Relaxed structures: SrZrAg2Ga2

Films of SrZrAg2Ga2 with (100) faces were cut to different thicknesses. Each has the bulk's composition, and bare surfaces. Indices refer to the conventional cell of the ordered crystal (Imm2). The in-plane lattice was held at the bulk's, and all atoms relaxed.

The (100) surface of SrZrAg2Ga2 (Imm2), 4.3 Å film, relaxed in PBE:
12
Lattice="7.4704 0 0 0 8.2975 0 0 0 15.1488" pbc="T T F"
Sr 5.497 0 5.967
Ag 0.571 2.699 6.47
Ag 0.571 5.598 6.47
Ga 3.251 2.679 6.582
Ga 3.251 5.619 6.582
Zr 1.799 0 7.559
Zr 5.534 4.149 7.59
Ga 6.987 1.47 8.567
Ga 6.987 6.828 8.567
Ag 4.306 1.449 8.678
Ag 4.306 6.848 8.678
Sr 1.762 4.149 9.182

The (100) surface of SrZrAg2Ga2 (Imm2), 6.4 Å film, relaxed in PBE:
18
Lattice="7.4704 0 0 0 8.2975 0 0 0 17.2976" pbc="T T F"
Sr 5.533 0 5.948
Ga 4.036 2.858 6.392
Ga 4.036 5.44 6.392
Ag 7.028 2.777 6.479
Ag 7.028 5.521 6.479
Zr 1.932 0 7.298
Ga 7.265 1.338 8.649
Ag 4.238 1.419 8.649
Sr 1.901 4.149 8.649
Zr 5.555 4.149 8.649
Ag 4.238 6.878 8.649
Ga 7.265 6.959 8.649
Zr 1.932 0 10
Ag 7.028 2.777 10.818
Ag 7.028 5.521 10.818
Ga 4.036 2.858 10.905
Ga 4.036 5.44 10.905
Sr 5.533 0 11.35

The (100) surface of SrZrAg2Ga2 (Imm2), 8.6 Å film, relaxed in PBE:
24
Lattice="7.4704 0 0 0 8.2975 0 0 0 19.4464" pbc="T T F"
Sr 5.684 0 6.32
Ga 3.937 2.648 6.531
Ga 3.937 5.65 6.531
Ag 6.917 2.771 6.626
Ag 6.917 5.526 6.626
Zr 2.275 0 6.734
Ga 0.567 1.29 8.464
Ga 0.567 7.007 8.464
Sr 1.812 4.149 8.565
Zr 5.274 4.149 8.591
Ag 3.468 1.454 8.91
Ag 3.468 6.844 8.91
Ag 7.203 2.695 10.536
Ag 7.203 5.603 10.536
Zr 1.539 0 10.856
Sr 5.547 0 10.881
Ga 4.302 2.858 10.983
Ga 4.302 5.439 10.983
Zr 6.01 4.149 12.713
Ag 3.182 1.378 12.82
Ag 3.182 6.92 12.82
Ga 0.202 1.501 12.916
Ga 0.202 6.796 12.916
Sr 1.949 4.149 13.126
